Relaxed structures: InAl3N4

In InAl3N4, every In atom was replaced by Sc, Ga or Y. Each began in the structure of InAl3N4, and the atoms and the lattice relaxed within its symmetry.

YAl3N4 (P3m1), held on the lattice of InAl3N4, relaxed in PBEsol (VASP):
{"group": "P3m1", "cell": {"a": 3.207, "c": 20.923}, "sites": [["Al", "1a", 0, 0, 0.13], ["Al", "1a", 0, 0, 0.3587], ["Al", "1a", 0, 0, 0.6303], ["Al", "1b", "1/3", "2/3", 0.0157], ["Al", "1b", "1/3", "2/3", 0.2446], ["Al", "1b", "1/3", "2/3", 0.7441], ["N", "1a", 0, 0, 0.04], ["N", "1a", 0, 0, 0.2689], ["N", "1a", 0, 0, 0.5414], ["N", "1a", 0, 0, 0.7703], ["N", "1b", "1/3", "2/3", 0.1546], ["N", "1b", "1/3", "2/3", 0.3849], ["N", "1b", "1/3", "2/3", 0.6543], ["N", "1b", "1/3", "2/3", 0.9268], ["Y", "1a", 0, 0, 0.8804], ["Y", "1b", "1/3", "2/3", 0.495]]}
